Relaxed structures: TaC

In TaC, one Ta atom in 16 was replaced by Cr, Re or Ir. All runs used one cell of 32 atoms, in which the atoms and the lattice relaxed.

TaC (Fm-3m), relaxed in vdW-DF3-opt1 (Quantum ESPRESSO):
{"group": "Fm-3m", "cell": {"a": 4.453}, "sites": [["C", "4b", 0, 0, 0.5], ["Ta", "4a", 0, 0, 0]]}

Cr substituting for Ta in TaC (Fm-3m), 1 in 16, spin-polarized, relaxed in r2SCAN (our DFT code):
{"group": "Im-3m", "cell": {"a": 8.902}, "sites": [["C", "8c", 0.25, 0.25, 0.25], ["C", "12d", 0, 0.25, 0.5], ["C", "12e", 0, 0, 0.2463], ["Cr", "2a", 0, 0, 0], ["Ta", "6b", 0, 0, 0.5], ["Ta", "24h", 0, 0.2499, 0.2499]]}

Cr substituting for Ta in TaC (Fm-3m), 1 in 16, spin-polarized, relaxed in PBEsol (our DFT code):
{"group": "Im-3m", "cell": {"a": 8.848}, "sites": [["C", "8c", 0.25, 0.25, 0.25], ["C", "12d", 0, 0.25, 0.5], ["C", "12e", 0, 0, 0.2455], ["Cr", "2a", 0, 0, 0], ["Ta", "6b", 0, 0, 0.5], ["Ta", "24h", 0, 0.2493, 0.2493]]}

Re substituting for Ta in TaC (Fm-3m), 1 in 16, relaxed in r2SCAN (our DFT code):
{"group": "Im-3m", "cell": {"a": 8.906}, "sites": [["C", "8c", 0.25, 0.25, 0.25], ["C", "12d", 0, 0.25, 0.5], ["C", "12e", 0, 0, 0.2499], ["Re", "2a", 0, 0, 0], ["Ta", "6b", 0, 0, 0.5], ["Ta", "24h", 0, 0.2506, 0.2506]]}

Re substituting for Ta in TaC (Fm-3m), 1 in 16, relaxed in PBEsol (our DFT code):
{"group": "Im-3m", "cell": {"a": 8.861}, "sites": [["C", "8c", 0.25, 0.25, 0.25], ["C", "12d", 0, 0.25, 0.5], ["C", "12e", 0, 0, 0.2491], ["Re", "2a", 0, 0, 0], ["Ta", "6b", 0, 0, 0.5], ["Ta", "24h", 0, 0.2506, 0.2506]]}

Ir substituting for Ta in TaC (Fm-3m), 1 in 16, relaxed in r2SCAN (our DFT code):
{"group": "Im-3m", "cell": {"a": 8.918}, "sites": [["C", "8c", 0.25, 0.25, 0.25], ["C", "12d", 0, 0.25, 0.5], ["C", "12e", 0, 0, 0.2498], ["Ir", "2a", 0, 0, 0], ["Ta", "6b", 0, 0, 0.5], ["Ta", "24h", 0, 0.253, 0.253]]}

Ir substituting for Ta in TaC (Fm-3m), 1 in 16, relaxed in PBEsol (our DFT code):
{"group": "Im-3m", "cell": {"a": 8.872}, "sites": [["C", "8c", 0.25, 0.25, 0.25], ["C", "12d", 0, 0.25, 0.5], ["C", "12e", 0, 0, 0.2489], ["Ir", "2a", 0, 0, 0], ["Ta", "6b", 0, 0, 0.5], ["Ta", "24h", 0, 0.2526, 0.2526]]}

Ir substituting for Ta in TaC (Fm-3m), 1 in 16, relaxed in vdW-DF3-opt1 (Quantum ESPRESSO):
{"group": "Im-3m", "cell": {"a": 8.899}, "sites": [["C", "8c", 0.25, 0.25, 0.25], ["C", "12d", 0, 0.25, 0.5], ["C", "12e", 0, 0, 0.2495], ["Ir", "2a", 0, 0, 0], ["Ta", "6b", 0, 0, 0.5], ["Ta", "24h", 0, 0.2526, 0.2526]]}
